Relaxed structures: MgIn2S4

A uniaxial stress strained MgIn2S4 along [1-100]. Positive strain is tensile. The atoms and the rest of the lattice relaxed, so that the only stress is the imposed one.

MgIn2S4 (P63mc), relaxed in r2SCAN+D3(BJ) (VASP):
{"group": "P6_3mc", "cell": {"a": 3.97, "c": 23.907}, "sites": [["In", "2b", "1/3", "2/3", 0.245], ["In", "2b", "1/3", "2/3", 0.9097], ["Mg", "2a", 0, 0, 0.085], ["S", "2a", 0, 0, 0.194], ["S", "2a", 0, 0, 0.4485], ["S", "2b", "1/3", "2/3", 0.0605], ["S", "2b", "1/3", "2/3", 0.8068]]}

MgIn2S4 (P63mc), -1% uniaxial strain along [1-100], relaxed in r2SCAN+D3(BJ) (VASP):
{"group": "Cmc2_1", "cell": {"a": 3.985, "b": 6.807, "c": 24.001}, "sites": [["In", "4a", 0, 0.335, 0.7549], ["In", "4a", 0, 0.3354, 0.0907], ["Mg", "4a", 0, 0.0035, 0.9146], ["S", "4a", 0, 0.0001, 0.5515], ["S", "4a", 0, 0.0008, 0.806], ["S", "4a", 0, 0.3327, 0.1932], ["S", "4a", 0, 0.339, 0.9395]]}

MgIn2S4 (P63mc), -1% uniaxial strain along [1-100], relaxed in rev-vdW-DF2 (Quantum ESPRESSO):
{"group": "Cmc2_1", "cell": {"a": 4.011, "b": 6.853, "c": 24.178}, "sites": [["In", "4a", 0, 0.3352, 0.7547], ["In", "4a", 0, 0.3356, 0.0908], ["Mg", "4a", 0, 0.0042, 0.9148], ["S", "4a", 0, 0, 0.0502], ["S", "4a", 0, 0.001, 0.8063], ["S", "4a", 0, 0.3323, 0.1935], ["S", "4a", 0, 0.3397, 0.9402]]}

MgIn2S4 (P63mc), -0.5% uniaxial strain along [1-100], relaxed in r2SCAN+D3(BJ) (VASP):
{"group": "Cmc2_1", "cell": {"a": 3.977, "b": 6.842, "c": 23.959}, "sites": [["In", "4a", 0, 0.3341, 0.755], ["In", "4a", 0, 0.3343, 0.0905], ["Mg", "4a", 0, 0.0016, 0.9148], ["S", "4a", 0, 0.0001, 0.5515], ["S", "4a", 0, 0.0003, 0.806], ["S", "4a", 0, 0.3331, 0.1932], ["S", "4a", 0, 0.336, 0.9394]]}

MgIn2S4 (P63mc), -0.5% uniaxial strain along [1-100], relaxed in rev-vdW-DF2 (Quantum ESPRESSO):
{"group": "Cmc2_1", "cell": {"a": 4.004, "b": 6.887, "c": 24.133}, "sites": [["In", "4a", 0, 0.3338, 0.7547], ["In", "4a", 0, 0.334, 0.0905], ["Mg", "4a", 0, 0.0013, 0.915], ["S", "4a", 0, 0.0001, 0.8063], ["S", "4a", 0, 0.0004, 0.5502], ["S", "4a", 0, 0.3331, 0.1935], ["S", "4a", 0, 0.3357, 0.9402]]}

MgIn2S4 (P63mc), +0.5% uniaxial strain along [1-100], relaxed in r2SCAN+D3(BJ) (VASP):
{"group": "Cmc2_1", "cell": {"a": 3.963, "b": 6.91, "c": 23.852}, "sites": [["In", "4a", 0, 0.332, 0.59], ["In", "4a", 0, 0.3323, 0.255], ["Mg", "4a", 0, 0.002, 0.9152], ["S", "4a", 0, 0.0003, 0.0515], ["S", "4a", 0, 0.0006, 0.8061], ["S", "4a", 0, 0.3304, 0.4395], ["S", "4a", 0, 0.3337, 0.6932]]}

MgIn2S4 (P63mc), +0.5% uniaxial strain along [1-100], relaxed in rev-vdW-DF2 (Quantum ESPRESSO):
{"group": "Cmc2_1", "cell": {"a": 3.989, "b": 6.956, "c": 24.036}, "sites": [["In", "4a", 0, 0.3326, 0.5901], ["In", "4a", 0, 0.3328, 0.2548], ["Mg", "4a", 0, 0.0013, 0.9154], ["S", "4a", 0, 0.0001, 0.8063], ["S", "4a", 0, 0.0003, 0.5502], ["S", "4a", 0, 0.331, 0.4402], ["S", "4a", 0, 0.3335, 0.6935]]}

MgIn2S4 (P63mc), +1% uniaxial strain along [1-100], relaxed in r2SCAN+D3(BJ) (VASP):
{"group": "Cmc2_1", "cell": {"a": 3.957, "b": 6.945, "c": 23.793}, "sites": [["In", "4a", 0, 0.3303, 0.5897], ["In", "4a", 0, 0.3307, 0.255], ["Mg", "4a", 0, 0.0045, 0.9155], ["S", "4a", 0, 0.001, 0.0514], ["S", "4a", 0, 0.0018, 0.8061], ["S", "4a", 0, 0.3269, 0.4396], ["S", "4a", 0, 0.3343, 0.6932]]}

MgIn2S4 (P63mc), +1% uniaxial strain along [1-100], relaxed in rev-vdW-DF2 (Quantum ESPRESSO):
{"group": "Cmc2_1", "cell": {"a": 3.983, "b": 6.991, "c": 23.986}, "sites": [["In", "4a", 0, 0.3313, 0.5899], ["In", "4a", 0, 0.3317, 0.2548], ["Mg", "4a", 0, 0.0035, 0.9156], ["S", "4a", 0, 0.0001, 0.0502], ["S", "4a", 0, 0.0009, 0.8063], ["S", "4a", 0, 0.3279, 0.4402], ["S", "4a", 0, 0.334, 0.6935]]}

MgIn2S4 (P63mc), +1% uniaxial strain along [1-100], other dimensions held, relaxed in r2SCAN+D3(BJ) (VASP):
{"group": "Cmc2_1", "cell": {"a": 3.97, "b": 6.945, "c": 23.909}, "sites": [["In", "4a", 0, 0.3315, 0.5902], ["In", "4a", 0, 0.3318, 0.255], ["Mg", "4a", 0, 0.0027, 0.9152], ["S", "4a", 0, 0.0004, 0.0519], ["S", "4a", 0, 0.0009, 0.8058], ["S", "4a", 0, 0.3292, 0.4392], ["S", "4a", 0, 0.3337, 0.6933]]}

MgIn2S4 (P63mc), +1% uniaxial strain along [1-100], other dimensions held, relaxed in rev-vdW-DF2 (Quantum ESPRESSO):
{"group": "Cmc2_1", "cell": {"a": 3.996, "b": 6.991, "c": 24.09}, "sites": [["In", "4a", 0, 0.3322, 0.5903], ["In", "4a", 0, 0.3325, 0.2547], ["Mg", "4a", 0, 0.002, 0.9154], ["S", "4a", 0, 0.0003, 0.8061], ["S", "4a", 0, 0.0004, 0.5507], ["S", "4a", 0, 0.3298, 0.4398], ["S", "4a", 0, 0.3336, 0.6935]]}
